Relaxed structures: Ni3Ga

In Ni3Ga, every Ni atom was replaced by Cu, Ag or Pt. Each began in the structure of Ni3Ga, and the atoms and the lattice relaxed within its symmetry.

Cu3Ga (Pm-3m), relaxed in PBEsol (VASP):
{"group": "Pm-3m", "cell": {"a": 3.639}, "sites": [["Cu", "3c", 0, 0.5, 0.5], ["Ga", "1a", 0, 0, 0]]}

Cu3Ga (Pm-3m), relaxed in LDA (our DFT code):
{"group": "Pm-3m", "cell": {"a": 3.591}, "sites": [["Cu", "3c", 0, 0.5, 0.5], ["Ga", "1a", 0, 0, 0]]}

Ag3Ga (Pm-3m), relaxed in PBEsol (VASP):
{"group": "Pm-3m", "cell": {"a": 4.031}, "sites": [["Ag", "3c", 0, 0.5, 0.5], ["Ga", "1a", 0, 0, 0]]}

Pt3Ga (Pm-3m), unstable to distortion according to a learned potential, relaxed in LDA (our DFT code):
{"group": "Pm-3m", "cell": {"a": 3.864}, "sites": [["Ga", "1a", 0, 0, 0], ["Pt", "3c", 0, 0.5, 0.5]]}

Cu3Ga (Pm-3m), held on the lattice of Ni3Ga, relaxed in PBEsol (VASP):
{"group": "Pm-3m", "cell": {"a": 3.53}, "sites": [["Cu", "3c", 0, 0.5, 0.5], ["Ga", "1a", 0, 0, 0]]}

Cu3Ga (Pm-3m), held on the lattice of Ni3Ga, relaxed in LDA (our DFT code):
{"group": "Pm-3m", "cell": {"a": 3.49}, "sites": [["Cu", "3c", 0, 0.5, 0.5], ["Ga", "1a", 0, 0, 0]]}

Cu3Ga (Pm-3m), held on the lattice of Ni3Ga, relaxed in r2SCAN (our DFT code):
{"group": "Pm-3m", "cell": {"a": 3.539}, "sites": [["Cu", "3c", 0, 0.5, 0.5], ["Ga", "1a", 0, 0, 0]]}
